Relaxed structures from a DFT study of interstitial W in LiTaO3 (R3c)

They can include metastable forms and reference structures, such as a clean host or a free molecule. Learned potentials proposed many of the starting structures, and made any amorphous part.

A periodic cell (Li38O114Ta38W, charge +3, atomic moments summing to 2.8 μB), relaxed in r2SCAN:
191
Lattice="7.706 10.3812 4.6005 12.8434 -1.483 -4.6005 -5.1374 11.8642 -4.6005" pbc="T T T"
Li 7.718 10.406 -9.14
O 8.353 8.952 -7.528
O 6.151 10.557 -7.534
O 8.64 11.672 -7.524
Li 5.152 8.909 -6.874
Li 10.251 8.902 -6.873
Li 7.71 13.366 -6.879
Ta 10.282 5.932 -6.178
Ta 2.571 10.407 -6.17
Ta 7.72 10.401 -6.19
Ta 10.285 14.853 -6.191
O 12.219 3.032 -5.225
O 9.278 4.606 -5.226
O 6.799 5.722 -5.224
O 11.933 5.73 -5.231
O 4.503 7.471 -5.235
O 9.635 7.46 -5.22
O 1.55 9.082 -5.231
O 6.708 9.069 -5.234
O 11.842 9.062 -5.233
O -0.942 10.2 -5.239
O 4.221 10.194 -5.229
O 9.36 10.168 -5.224
O 1.923 11.939 -5.226
O 7.075 11.927 -5.23
O 12.204 11.916 -5.235
O 4.139 13.526 -5.22
O 9.285 13.534 -5.233
O 6.796 14.632 -5.235
O 11.929 14.63 -5.241
O 9.657 16.375 -5.199
O 11.85 17.96 -5.186
Li 2.571 7.431 -4.771
Li 10.268 2.963 -4.574
Li 7.709 7.416 -4.625
Li 12.82 7.417 -4.613
Li 0.004 11.901 -4.603
Li 5.145 11.876 -4.621
Li 10.279 11.862 -4.595
Li 7.708 16.311 -4.569
Li 12.854 16.305 -4.546
Ta 10.28 0.027 -3.868
Ta 7.707 4.417 -3.906
Ta 12.836 4.449 -3.887
Ta 5.172 8.916 -3.909
Ta 10.288 8.889 -3.887
Ta -0.063 8.96 -3.942
Ta -2.569 13.387 -3.897
Ta 2.566 13.37 -3.883
Ta 7.737 13.368 -3.902
Ta 12.865 13.355 -3.892
Ta 15.425 17.788 -3.863
Ta 10.259 17.804 -3.793
O 3.233 5.976 -2.953
O 0.943 7.56 -2.976
O 3.474 8.728 -2.968
O 8.633 -0.191 -2.923
O 5.781 1.534 -2.926
O 10.932 1.554 -2.935
O 3.573 3.132 -2.93
O 8.726 3.125 -2.934
O 13.862 3.14 -2.94
O 6.063 4.243 -2.93
O 11.215 4.271 -2.915
O 8.355 5.968 -2.925
O 13.593 5.977 -2.933
O 6.133 7.58 -2.931
O 11.306 7.559 -2.939
O -1.664 8.701 -2.933
O 8.634 8.688 -2.921
O 13.756 8.706 -2.93
O 0.638 10.429 -2.932
O 5.791 10.442 -2.937
O 10.921 10.42 -2.922
O 16.068 10.393 -2.931
O -1.567 12.038 -2.935
O 3.576 12.045 -2.922
O 8.717 12.032 -2.941
O 13.856 12.018 -2.943
O 0.923 13.147 -2.925
O 11.2 13.141 -2.932
O 16.327 13.127 -2.934
O 6.068 13.167 -2.932
O -1.91 14.916 -2.945
O 3.206 14.904 -2.928
O 8.347 14.898 -2.932
O 13.491 14.88 -2.93
O 0.969 16.466 -2.91
O 6.133 16.482 -2.925
O 11.275 16.47 -2.901
O 16.416 16.467 -2.922
O 3.474 17.59 -2.94
O 8.609 17.615 -2.894
O 13.769 17.588 -2.928
O 10.93 19.339 -2.901
Li 7.72 1.485 -2.275
Li -0.05 5.911 -2.286
Li 5.15 5.923 -2.345
Li 10.296 5.926 -2.269
Li 2.569 10.425 -2.348
Li 7.718 10.391 -2.341
Li 12.84 10.39 -2.253
Li 10.272 14.843 -2.287
Li 15.416 14.822 -2.281
Li 5.131 14.867 -2.283
Li 7.688 19.302 -2.296
Li 0 14.819 -2.244
Li 15.431 5.925 -1.831
Ta 2.489 7.428 -1.825
Ta 5.156 2.949 -1.615
Ta -0.008 2.974 -1.584
Ta 10.277 2.978 -1.573
Ta 7.742 7.363 -1.645
Ta 12.849 7.403 -1.579
Ta 15.416 11.846 -1.591
Ta -0.046 11.877 -1.623
Ta 5.171 11.937 -1.644
Ta 10.305 11.883 -1.625
Ta 2.584 16.331 -1.574
Ta 7.685 16.313 -1.567
Ta 12.857 16.313 -1.572
Ta 5.092 20.784 -1.603
Ta 17.989 7.422 -1.479
O 7.019 8.937 -0.651
O 4.168 10.522 -0.663
O 1.923 0.068 -0.63
O 4.131 1.66 -0.634
O 1.647 2.768 -0.628
O 6.784 2.78 -0.624
O 4.476 4.511 -0.638
O 9.634 4.514 -0.635
O 6.681 6.104 -0.631
O 11.845 6.094 -0.629
O 1.606 6.165 -0.61
O 9.35 7.216 -0.632
O 14.502 7.196 -0.609
O 4.152 7.268 -0.625
O 1.95 8.901 -0.618
O 12.217 8.934 -0.626
O 17.313 8.952 -0.623
O 9.27 10.538 -0.637
O 14.402 10.541 -0.633
O 19.545 10.543 -0.636
O 17.067 11.648 -0.642
O 1.651 11.653 -0.649
O 6.79 11.67 -0.633
O 11.924 11.653 -0.638
O 4.484 13.4 -0.629
O 9.628 13.39 -0.633
O 14.774 13.382 -0.626
O 1.565 15.002 -0.629
O 6.686 14.986 -0.625
O 11.843 14.989 -0.628
O 4.212 16.118 -0.615
O 9.342 16.107 -0.628
O 1.92 17.87 -0.642
O 7.036 17.856 -0.635
O 4.119 19.453 -0.634
O 1.653 20.59 -0.609
Li 7.743 4.449 0.025
Li 2.532 4.453 -0.025
Li 10.303 8.881 0.007
Li 12.841 13.346 0.005
Li 2.568 13.386 0.008
Li 7.691 13.382 0.017
Li 5.131 17.801 0.03
Li 15.393 8.907 0.052
W 5.128 8.897 0.226
Ta 5.138 5.84 0.671
Ta 10.273 5.938 0.721
Li 2.502 7.388 0.709
Ta 2.482 10.442 0.657
Ta 7.786 10.443 0.666
Ta 12.838 10.373 0.713
Ta 5.132 14.83 0.726
Ta 10.264 14.799 0.686
O 5.814 7.488 1.628
O 3.527 8.953 1.612
O 6.018 10.197 1.626
O 3.462 5.845 1.662
O 10.899 7.479 1.663
O 8.678 9.072 1.67
O 13.852 9.072 1.672
O 11.184 10.179 1.66
O 8.371 11.923 1.675
O 6.149 13.509 1.674
O 8.629 14.629 1.675
O 5.774 16.36 1.68
Li 7.723 7.4 2.333
Li 5.134 11.894 2.345
Li 10.298 11.877 2.346

A periodic cell (Li38O114Ta38W, charge +5, atomic moments summing to 0.9 μB), relaxed in r2SCAN:
191
Lattice="7.706 10.3812 4.6005 12.8434 -1.483 -4.6005 -5.1374 11.8642 -4.6005" pbc="T T T"
Li 7.72 10.397 -9.154
O 8.347 8.945 -7.54
O 6.152 10.553 -7.543
O 8.647 11.67 -7.526
Li 5.153 8.903 -6.887
Li 10.243 8.888 -6.882
Li 7.712 13.368 -6.92
Ta 10.282 5.919 -6.185
Ta 2.57 10.394 -6.181
Ta 7.724 10.395 -6.203
Ta 10.316 14.867 -6.219
O -0.941 10.195 -5.251
O 11.937 14.623 -5.25
O 12.232 3.033 -5.228
O 9.279 4.592 -5.234
O 6.8 5.708 -5.226
O 11.941 5.713 -5.245
O 9.638 7.445 -5.22
O 4.51 7.462 -5.236
O 1.553 9.071 -5.235
O 6.708 9.068 -5.239
O 11.852 9.052 -5.226
O 9.359 10.15 -5.232
O 4.223 10.177 -5.24
O 1.939 11.928 -5.226
O 7.081 11.922 -5.231
O 12.219 11.904 -5.242
O 4.151 13.514 -5.214
O 9.311 13.525 -5.249
O 6.806 14.627 -5.247
O 9.66 16.364 -5.208
O 11.845 17.948 -5.21
Li 2.576 7.42 -4.805
Li 7.705 7.409 -4.673
Li 5.154 11.85 -4.708
Li 10.277 2.957 -4.581
Li 12.796 7.388 -4.639
Li 10.304 11.833 -4.621
Li 0.013 11.894 -4.617
Li 7.707 16.307 -4.573
Li 12.855 16.295 -4.546
Ta -0.082 8.962 -3.971
Ta 7.809 13.383 -3.965
Ta 10.285 0.03 -3.872
Ta 7.701 4.366 -3.944
Ta 12.84 4.452 -3.886
Ta 5.173 8.903 -3.928
Ta 10.286 8.879 -3.893
Ta 12.88 13.344 -3.901
Ta -2.57 13.383 -3.904
Ta 2.572 13.356 -3.883
Ta 15.432 17.773 -3.867
Ta 10.248 17.792 -3.796
O 13.875 3.14 -2.953
O 0.944 7.555 -2.979
O 3.483 8.73 -2.966
O -1.898 14.915 -2.959
O 8.639 -0.205 -2.931
O 5.787 1.524 -2.929
O 10.935 1.549 -2.942
O 3.583 3.13 -2.938
O 8.734 3.114 -2.937
O 6.073 4.234 -2.933
O 11.227 4.262 -2.916
O 8.364 5.94 -2.934
O 3.239 5.981 -2.949
O 13.599 5.989 -2.942
O 11.303 7.549 -2.938
O 6.142 7.573 -2.943
O -1.665 8.684 -2.941
O 8.629 8.681 -2.908
O 13.719 8.729 -2.911
O 0.631 10.417 -2.944
O 5.79 10.441 -2.944
O 10.913 10.416 -2.934
O 16.07 10.376 -2.947
O -1.565 12.029 -2.934
O 3.585 12.019 -2.896
O 8.714 12.034 -2.947
O 13.854 12.003 -2.95
O 0.934 13.128 -2.93
O 11.201 13.137 -2.938
O 16.328 13.107 -2.944
O 6.089 13.205 -2.939
O 3.205 14.893 -2.928
O 8.355 14.898 -2.943
O 13.492 14.87 -2.934
O 0.969 16.465 -2.907
O 6.135 16.482 -2.925
O 11.276 16.469 -2.907
O 16.417 16.457 -2.929
O 3.465 17.58 -2.942
O 8.607 17.608 -2.896
O 13.769 17.581 -2.937
O 10.93 19.329 -2.913
Li 5.156 5.908 -2.422
Li 2.526 10.418 -2.43
Li 7.738 10.393 -2.416
Li 7.735 1.461 -2.281
Li -0.061 5.902 -2.301
Li 10.311 5.899 -2.28
Li 15.421 14.809 -2.306
Li 5.131 14.91 -2.288
Li 10.283 14.851 -2.286
Li 7.686 19.293 -2.313
Li 12.811 10.406 -2.231
Li 0.008 14.792 -2.238
Ta 2.462 7.426 -1.862
Li 15.399 5.907 -1.836
Ta 7.771 7.297 -1.7
Ta 10.316 11.897 -1.651
Ta 5.242 12.013 -1.743
Ta 5.174 2.912 -1.642
Ta -0.011 2.98 -1.579
Ta 10.278 2.971 -1.574
Ta 12.83 7.377 -1.566
Ta 15.42 11.82 -1.606
Ta -0.059 11.863 -1.642
Ta 2.596 16.323 -1.566
Ta 7.685 16.301 -1.57
Ta 12.864 16.304 -1.583
Ta 5.086 20.779 -1.614
Ta 17.973 7.42 -1.46
O 4.459 4.517 -0.667
O 9.263 10.506 -0.677
O 19.542 10.529 -0.658
O 1.688 11.632 -0.687
O 17.067 11.641 -0.651
O 1.915 17.868 -0.658
O 1.929 0.062 -0.636
O 4.136 1.657 -0.64
O 1.647 2.757 -0.633
O 6.784 2.768 -0.616
O 9.636 4.508 -0.639
O 6.687 6.098 -0.622
O 11.836 6.074 -0.629
O 1.645 6.177 -0.605
O 9.338 7.214 -0.63
O 14.5 7.188 -0.62
O 4.245 7.351 -0.625
O 1.966 8.905 -0.616
O 6.916 8.894 -0.636
O 12.209 8.918 -0.618
O 17.304 8.95 -0.643
O 4.272 10.379 -0.595
O 14.397 10.531 -0.64
O 6.786 11.636 -0.638
O 11.916 11.637 -0.646
O 4.494 13.356 -0.623
O 9.628 13.377 -0.628
O 14.769 13.363 -0.636
O 1.569 14.993 -0.633
O 6.684 14.973 -0.638
O 11.839 14.988 -0.636
O 4.221 16.096 -0.622
O 9.342 16.097 -0.629
O 7.039 17.845 -0.638
O 4.117 19.446 -0.644
O 1.645 20.579 -0.637
Li 2.509 4.439 -0.047
Li 7.761 4.428 0.023
Li 10.306 8.859 -0.005
Li 12.826 13.335 -0.021
Li 2.585 13.373 -0.016
Li 7.694 13.392 0.017
Li 5.131 17.789 0.024
Li 15.385 8.9 0.056
W 5.146 8.939 0.151
Ta 5.134 5.762 0.63
Ta 7.857 10.468 0.649
Ta 10.265 5.932 0.729
Li 2.513 7.405 0.698
Ta 12.831 10.352 0.705
Ta 2.388 10.454 0.671
Ta 5.136 14.813 0.727
Ta 10.268 14.792 0.683
O 5.723 7.564 1.518
O 3.57 8.988 1.547
O 6.031 10.12 1.556
O 3.471 5.851 1.65
O 10.899 7.475 1.657
O 8.675 9.057 1.652
O 13.853 9.064 1.668
O 11.18 10.178 1.652
O 8.395 11.916 1.672
O 6.165 13.491 1.662
O 8.635 14.622 1.675
O 5.771 16.342 1.676
Li 7.717 7.402 2.324
Li 5.138 11.889 2.326
Li 10.317 11.879 2.359

A periodic cell (Li16O48Ta16W, charge +2, atomic moments summing to 1.9 μB), relaxed in r2SCAN:
81
Lattice="5.1374 -8.8982 0 -5.1374 -8.8982 0 -5.1374 -2.9661 -9.201" pbc="T T T"
Li -5.104 -20.71 -9.172
Li -2.552 -16.285 -9.17
Li -5.137 -11.809 -9.169
Ta -5.061 -14.771 -8.504
Ta -2.573 -10.407 -8.504
Ta -5.171 -5.843 -8.501
Ta -7.694 -10.339 -8.341
O -6.77 -14.912 -7.581
O -1.839 -8.854 -7.575
O -4.191 -7.25 -7.576
O -4.113 -16.086 -7.489
O -1.649 -14.981 -7.503
O -4.46 -13.249 -7.503
O -1.554 -11.682 -7.499
O -4.186 -10.564 -7.489
O -4.5 -4.358 -7.496
O -4.215 -19.424 -7.441
O -6.697 -11.68 -7.44
O -7.024 -8.801 -7.446
Li -5.09 -17.739 -6.887
Li -7.72 -13.277 -6.891
Li -5.129 -8.889 -6.894
Li -2.554 -13.303 -6.819
Ta -2.551 -7.372 -6.531
Ta -2.525 -16.235 -6.157
Ta -5.107 -11.871 -6.157
Ta -0.034 -11.816 -6.157
O -3.538 -17.589 -5.193
O -3.174 -14.73 -5.179
O -6.123 -13.176 -5.18
O -1.004 -13.129 -5.175
O -3.482 -12.047 -5.174
O -5.772 -10.309 -5.197
O -0.655 -10.278 -5.183
O -3.541 -8.766 -5.246
O -6.025 -7.559 -5.177
O -0.854 -7.526 -5.246
O -3.276 -5.82 -5.246
O -3.49 -3.115 -5.191
Li -2.552 -19.236 -4.593
Li -5.041 -14.744 -4.572
Li -0.064 -14.738 -4.569
Li -2.554 -10.423 -4.579
W -2.558 -7.369 -4.032
Ta -5.145 -8.922 -3.908
Ta 0.082 -8.838 -3.906
Ta -2.602 -4.358 -3.907
Ta -2.557 -13.304 -3.825
O -1.632 -17.96 -2.909
O -1.529 -14.625 -2.885
O -4.213 -13.527 -2.887
O 0.947 -13.519 -2.885
O -1.916 -11.749 -2.892
O -4.119 -10.163 -2.885
O 1.013 -10.174 -2.905
O -1.7 -8.952 -2.916
O -4.357 -7.318 -2.914
O 0.649 -7.324 -2.891
O -1.611 -5.841 -2.908
O -1.908 -2.879 -2.909
Li -2.542 -16.261 -2.27
Li -5.121 -11.831 -2.268
Li 0.003 -11.815 -2.273
Li -2.543 -7.362 -1.665
Ta 2.584 -10.341 -1.605
Ta 0.023 -14.79 -1.537
Ta -2.556 -10.332 -1.539
Ta 0.009 -5.896 -1.536
O -0.985 -16.14 -0.636
O -0.613 -13.258 -0.606
O 1.592 -11.666 -0.616
O -3.567 -11.642 -0.609
O -0.883 -10.525 -0.634
O 1.931 -8.817 -0.618
O 1.65 -6.111 -0.6
O -0.655 -4.343 -0.64
O -0.912 -1.633 -0.614
O -3.168 -8.803 -0.537
O -0.998 -7.189 -0.531
O -3.489 -6.115 -0.53
Li -2.553 -13.301 -0.252

A periodic cell (Li16O48Ta16W), relaxed in r2SCAN:
81
Lattice="5.1374 -8.8982 0 -5.1374 -8.8982 0 -5.1374 -2.9661 -9.201" pbc="T T T"
W -2.541 -7.4 -8.561
Ta -5.292 -14.913 -8.499
Ta -7.679 -10.356 -8.547
Ta -2.546 -10.153 -8.495
Ta -4.943 -6.019 -8.497
O -6.668 -11.648 -7.551
O -4.164 -19.49 -7.547
O -4.178 -16.149 -7.525
O -1.6 -15.077 -7.539
O -4.538 -13.279 -7.531
Li -2.539 -13.312 -7.55
O -1.503 -11.618 -7.533
O -4.176 -10.495 -7.528
O -7.073 -8.841 -7.545
O -4.414 -4.432 -7.529
O -1.671 -8.849 -7.261
O -6.851 -14.817 -7.25
O -4.244 -7.409 -7.247
Li -4.967 -17.815 -6.808
Li -7.71 -13.175 -6.815
Li -5.221 -8.975 -6.797
Ta -2.523 -16.256 -6.276
Ta -5.094 -11.881 -6.281
Ta -0.013 -11.84 -6.286
Ta -2.547 -7.397 -5.953
O -3.267 -14.779 -5.274
O -0.935 -13.223 -5.29
O -3.445 -11.98 -5.275
O -3.551 -17.63 -5.246
O -6.126 -13.092 -5.193
O -5.764 -10.308 -5.239
O -0.552 -10.348 -5.187
O -6.098 -7.64 -5.184
O -3.459 -3.146 -5.237
O -3.502 -8.784 -5.045
O -0.869 -7.532 -5.036
O -3.266 -5.879 -5.035
Li -0.031 -14.866 -4.607
Li -5.144 -14.724 -4.615
Li -7.683 -10.358 -4.594
Li -2.462 -10.373 -4.615
Ta -2.54 -13.327 -4.158
Ta -5.173 -8.971 -3.898
Ta 0.132 -8.881 -3.902
Ta -2.598 -4.331 -3.9
O -1.553 -14.591 -2.982
O -4.127 -13.546 -2.971
O -1.941 -11.846 -2.973
O -1.632 -17.995 -2.872
O 1.054 -10.199 -2.88
O -1.585 -9.124 -2.93
O -4.508 -7.365 -2.932
O -1.524 -5.703 -2.939
O -1.904 -2.882 -2.88
O 0.94 -13.451 -2.838
O -4.175 -10.247 -2.838
O 0.748 -7.383 -2.837
Li -2.539 -7.393 -2.431
Li -2.477 -16.306 -2.297
Li 0.017 -11.77 -2.3
Li -0.024 -2.984 -2.29
Ta 0.063 -14.865 -1.687
Li -2.539 -13.309 -1.725
Ta -2.519 -10.303 -1.676
Ta -0.037 -5.915 -1.686
Ta 2.592 -10.365 -1.488
O -1.008 -16.102 -0.66
O -0.831 -13.387 -0.662
O -3.347 -11.82 -0.657
O -3.211 -8.838 -0.652
O -0.968 -7.245 -0.658
O 1.685 -5.88 -0.658
O -0.584 -4.377 -0.654
O 1.549 -11.664 -0.563
O -0.915 -10.598 -0.644
O -3.471 -6.096 -0.645
O -0.897 -1.711 -0.555
O 1.989 -8.816 -0.545
Li 0.061 -8.921 -0.017
Li 5.102 -8.885 -0.025
Li -2.518 -4.362 -0.021

A periodic cell (Li38O114Ta38W), relaxed in r2SCAN:
191
Lattice="7.706 10.3812 4.6005 12.8434 -1.483 -4.6005 -5.1374 11.8642 -4.6005" pbc="T T T"
O 8.348 8.969 -7.495
O 6.129 10.537 -7.511
O 8.626 11.65 -7.526
Li 5.098 8.932 -6.851
Li 10.286 8.927 -6.923
Li 7.784 13.334 -6.857
Ta 10.328 5.971 -6.208
Ta 2.547 10.446 -6.152
Ta 7.701 10.395 -6.173
Ta 10.312 14.868 -6.198
O 9.306 4.585 -5.291
O 6.786 5.773 -5.288
O 4.115 13.523 -5.259
O 12.201 3.011 -5.205
O 11.935 5.749 -5.199
O 4.466 7.466 -5.199
O 9.648 7.466 -5.217
O 1.584 9.076 -5.199
O 6.703 9.066 -5.204
O 11.856 9.076 -5.235
O -0.916 10.172 -5.227
O 4.206 10.18 -5.209
O 9.353 10.194 -5.212
O 7.044 11.931 -5.232
O 12.203 11.913 -5.223
O 1.942 11.964 -5.204
O 9.252 13.518 -5.241
O 6.758 14.65 -5.223
O 11.905 14.585 -5.171
O 9.627 16.372 -5.226
O 11.825 17.954 -5.223
Li 10.284 2.948 -4.639
Li 7.72 7.437 -4.635
Li -5.099 11.85 -4.596
Li 0.019 11.882 -4.572
Li 10.264 11.911 -4.589
Li 7.681 16.329 -4.586
Li 12.775 16.302 -4.559
Li 2.552 7.434 -4.527
Li 12.861 7.413 -4.534
Li 5.086 11.906 -4.506
Ta 7.701 4.45 -4.141
Ta 10.264 -0.057 -3.923
Ta 12.862 4.445 -3.88
Ta 0.04 8.903 -3.892
Ta 5.134 8.918 -3.881
Ta 10.327 8.924 -3.922
Ta -2.574 13.332 -3.9
Ta 7.723 13.354 -3.898
Ta 2.583 13.55 -3.895
Ta 10.246 17.836 -3.89
Ta 12.84 13.318 -3.839
Ta 15.384 17.814 -3.838
O 10.912 1.519 -2.952
O 3.562 3.143 -2.951
O 8.677 3.181 -2.965
O 6.117 4.245 -2.964
O 8.319 5.927 -2.964
O 8.64 8.691 -2.951
O 8.628 -0.213 -2.929
O 5.797 1.527 -2.914
O 13.843 3.128 -2.918
O 11.191 4.262 -2.914
O 3.199 5.987 -2.934
O 13.487 5.97 -2.897
O 1.015 7.59 -2.918
O 6.126 7.564 -2.912
O 11.285 7.583 -2.933
O -1.639 8.704 -2.932
O 3.498 8.699 -2.897
O 13.765 8.675 -2.914
O 5.781 10.428 -2.917
O 10.929 10.425 -2.909
O 16.057 10.414 -2.93
O 0.657 10.454 -2.934
O -1.541 12.031 -2.932
O 8.719 12.031 -2.93
O 13.812 11.97 -2.876
O 3.61 12.103 -2.916
O 6.094 13.135 -2.912
O 11.177 13.131 -2.893
O 16.353 13.117 -2.891
O 0.952 13.201 -2.914
O -1.948 14.854 -2.915
O 8.335 14.9 -2.93
O 13.456 14.871 -2.891
O 6.074 16.473 -2.915
O 11.261 16.481 -2.933
O 16.423 16.506 -2.891
O 8.598 17.598 -2.932
O 13.729 17.65 -2.876
O 10.899 19.336 -2.917
O 3.435 14.87 -2.673
O 0.881 16.297 -2.672
O 3.389 17.785 -2.672
Li 15.411 14.831 -2.486
Li 2.591 10.454 -2.371
Li 7.725 1.494 -2.339
Li 5.128 5.91 -2.333
Li 10.254 5.949 -2.336
Li 15.449 5.877 -2.321
Li 7.679 10.461 -2.257
Li 10.246 14.828 -2.323
Li 7.63 19.274 -2.327
Li 0.045 5.953 -2.246
Li 12.834 10.336 -2.248
Li -0.11 14.748 -2.176
Li 5.267 14.776 -2.174
Ta 10.315 2.9 -1.678
Ta 5.057 2.966 -1.676
Li 7.704 4.451 -1.742
Ta 7.743 7.484 -1.675
Ta 0.008 2.966 -1.571
Ta 2.628 7.405 -1.552
Ta 12.797 7.371 -1.552
Ta 17.98 7.371 -1.609
Ta 15.414 11.795 -1.609
Ta 0.038 11.89 -1.608
Ta 5.085 11.88 -1.595
Ta 10.266 11.856 -1.57
Ta 7.663 16.335 -1.611
Ta 12.781 16.346 -1.609
Ta 5.144 20.713 -1.6
Ta 2.567 16.315 -1.369
O 6.797 2.968 -0.673
O 9.448 4.408 -0.672
O 4.511 4.508 -0.659
O 6.87 5.98 -0.67
O 9.351 7.187 -0.657
O 14.725 13.376 -0.689
O 1.939 0.064 -0.64
O 4.169 1.656 -0.622
O 1.669 2.769 -0.632
O 1.568 6.097 -0.614
O 11.785 6.084 -0.608
O 4.25 7.169 -0.609
O 14.468 7.219 -0.602
O 1.921 8.923 -0.598
O 7.052 8.912 -0.622
O 12.196 8.941 -0.611
O 17.338 8.923 -0.633
O 4.128 10.537 -0.618
O 9.263 10.519 -0.632
O 14.417 10.517 -0.598
O 19.559 10.533 -0.612
O 6.787 11.639 -0.64
O 17.05 11.642 -0.615
O 1.655 11.654 -0.619
O 11.913 11.657 -0.603
O 4.535 13.403 -0.57
O 9.612 13.389 -0.612
O 6.696 14.998 -0.625
O 11.826 15.006 -0.618
O 9.327 16.117 -0.634
O 7.063 17.86 -0.623
O 4.103 19.477 -0.572
O 1.64 20.55 -0.623
O 1.612 14.93 -0.456
O 4.242 16.182 -0.45
O 1.844 17.834 -0.454
Li 5.137 8.872 0.021
Li 2.614 13.304 0.047
Li 7.669 13.321 0.01
Li 12.815 13.352 -0.04
Li 5.152 17.862 0.043
Li 2.623 4.472 0.083
Li 10.262 8.837 0.082
Li 15.397 8.881 0.054
W 7.706 4.451 0.611
Ta 5.294 5.825 0.706
Ta 10.096 5.847 0.707
Ta 2.544 10.34 0.708
Ta 7.688 10.397 0.703
Ta 12.826 10.369 0.723
Ta 10.223 14.868 0.676
Ta 5.162 14.849 0.763
O 3.534 5.661 1.685
O 5.814 7.41 1.684
O 10.835 7.458 1.685
O 3.578 9.033 1.671
O 8.693 9.093 1.687
O 13.833 9.065 1.704
O 6.047 10.154 1.67
O 11.194 10.179 1.683
O 8.339 11.92 1.672
O 6.157 13.5 1.707
O 8.623 14.636 1.69
O 5.848 16.363 1.724
Li 5.152 11.845 2.27
Li 10.219 11.81 2.342
Li 7.68 7.551 2.427

A periodic cell (Li16O48Ta16W, charge +6), relaxed in r2SCAN:
81
Lattice="5.1374 -8.8982 0 -5.1374 -8.8982 0 -5.1374 -2.9661 -9.201" pbc="T T T"
W 0.067 -11.851 -9.012
Ta -5.096 -14.803 -8.453
Li -2.616 -13.312 -8.463
Ta -7.491 -10.263 -8.454
Ta -2.673 -10.252 -8.496
Ta -5.096 -6.102 -8.49
O -4.211 -19.562 -7.611
O -1.444 -11.714 -7.621
O -4.509 -4.286 -7.619
O -4.051 -16.106 -7.513
O -6.738 -15.014 -7.512
O -1.62 -14.887 -7.513
O -4.334 -13.266 -7.506
O -6.648 -11.674 -7.5
O -4.176 -10.54 -7.475
O -6.961 -8.805 -7.467
O -1.862 -8.829 -7.53
O -4.108 -7.272 -7.475
Li -5.081 -17.74 -6.96
Li -7.642 -13.315 -6.943
Li -5.085 -8.881 -6.711
Li -2.539 -13.377 -6.4
Ta -2.537 -16.278 -6.151
Ta -5.053 -11.861 -6.151
Ta -2.513 -7.376 -6.176
Ta 0.027 -11.843 -5.983
O -3.558 -17.598 -5.225
O -6.075 -13.18 -5.204
O -3.426 -12.093 -5.159
O -5.675 -10.319 -5.214
O -0.664 -10.298 -5.21
O -3.515 -8.685 -5.208
O -6.016 -7.605 -5.225
O -0.871 -7.561 -5.201
O -3.154 -5.829 -5.226
O -3.428 -3.106 -5.197
O -3.146 -14.76 -5.133
O -0.946 -13.194 -5.14
Li -7.595 -10.291 -4.816
Li -5.072 -14.793 -4.671
Li -5.06 -5.972 -4.658
Li -2.602 -10.355 -4.643
Ta -5.062 -8.859 -3.89
Ta -0.036 -8.795 -3.921
Ta -2.447 -4.426 -3.929
Ta -2.541 -13.407 -3.778
O -1.617 -17.96 -2.956
O 0.953 -10.232 -2.966
O 1.008 -13.481 -2.896
O -1.83 -11.836 -2.859
O -4.063 -10.175 -2.908
O -1.606 -9.062 -2.856
O -4.448 -7.317 -2.917
O 0.681 -7.348 -2.887
O -1.521 -5.75 -2.898
O -1.84 -2.897 -2.892
O -1.534 -14.671 -2.787
O -4.188 -13.514 -2.849
Li -2.534 -16.302 -2.377
Li -5.068 -11.807 -2.409
Li -2.537 -7.38 -2.378
Li 0.045 -11.855 -2.205
Ta 2.456 -10.324 -1.859
Ta 0.185 -14.69 -1.677
Ta -2.462 -10.487 -1.672
Ta 0.02 -5.922 -1.635
O -0.524 -13.265 -0.602
O -3.571 -11.643 -0.581
O 1.664 -11.565 -0.587
O -0.912 -10.552 -0.572
O -3.397 -8.851 -0.577
O 2.048 -8.846 -0.598
O -0.96 -7.27 -0.611
O -3.425 -6.149 -0.583
O 1.701 -6.108 -0.623
O -0.645 -4.378 -0.601
O -0.811 -1.43 -0.568
O -0.781 -16.317 -0.549
Li -2.437 -13.289 -0.01
Li 2.538 -13.263 -0.032
Li 0.047 -8.925 -0.033
